Cubic LuPd4In from first principles

LuPd4In was modelled from GdCu4In (F-43m) by replacing Gd by Lu, then replacing Cu by Pd.

Structure relaxed by r2SCAN in our DFT code. Relaxed separately: the hybrid HSE06 (our DFT code), PBEsol (our DFT code) and the machine-learned potential SevenNet-0.

Computing times, on virtual CPUs of a shared AMD EPYC server
Method | k-points | One run
r2SCAN (our DFT code) | 9×9×9 | 56 s on 1 CPU
r2SCAN (VASP) | 9×9×9 | not given
PBEsol (our DFT code) | 9×9×9 | 36 s on 1 CPU
LAK (VASP) | 9×9×9 | not given
TASK (VASP) | 9×9×9 | not given
HSE06 (our DFT code) | 7×7×7 | 56 s on 6 CPUs
SevenNet-0 | n/a | under 1 s on 1 CPU
PBEsol+DMFT (w2dynamics) | 14×14×14 | not given
One run is the wall time to compute the 6-atom cell from scratch, at fixed geometry with those k-points, plus any analysis of its bands, orbitals and charges, which differs between methods. DMFT's k-points and times are for primitive cells, which can have fewer atoms, and one run covers its bands and all the iterations of its loop.

A machine-learned potential finds that this structure, once disturbed, distorts and gains at least 35 meV per atom. HSE06 tends to make a metal's bands too wide and its moments too large, so a GGA is often nearer to measurement. The density of states is a broadened average over interpolated bands, and can be 20% or more from the value at the Fermi level itself.

The crystal is cubic (F-43m). Its primitive cell in extended XYZ format, in Å:
6
Lattice="-2.6522 -2.6522 3.7508 0 -5.3044 0 2.6522 -2.6522 3.7508" pbc="T T T"
Pd 0 -6.627 2.815
Pd 1.323 -5.304 4.686
Pd 0 -3.982 2.815
Pd -1.323 -5.304 4.686
In 0 -7.957 5.626
Lu 0 0 0

Property | Method and value
Formation energy (eV/atom) | r2SCAN gives −0.661, HSE06 gives −0.772, PBEsol gives −0.634, SevenNet-0 gives −0.659
Volume per atom (Å³) | r2SCAN gives 17.59, HSE06 gives 17.75, PBEsol gives 17.23, SevenNet-0 gives 18.06
Bulk modulus (GPa) | HSE06 gives 132, PBEsol gives 149, SevenNet-0 gives 143
Density of states at E_F (states/eV per atom) | r2SCAN gives 0.51, HSE06 gives 0.39, PBEsol gives 0.55
Shear modulus (GPa) | HSE06 gives 38, PBEsol gives 48, SevenNet-0 gives 27
Debye temperature from elasticity (K) | HSE06 gives 239, PBEsol gives 265, SevenNet-0 gives 203

It has no band gap in r2SCAN. It has none in HSE06 either. Dynamical mean-field theory (PBEsol+DMFT in w2dynamics; U = 5.1 eV and J = 0.7 eV on Pd d; no 4f states) describes the paramagnet at 600 K. Such results depend on U and J. The paramagnet is a Fermi liquid. It has a mass enhancement of 1.0 and no large unscreened d moment.

At 0 K, r2SCAN finds it unstable, with imaginary vibration at the zone centre (down to 65i cm⁻¹).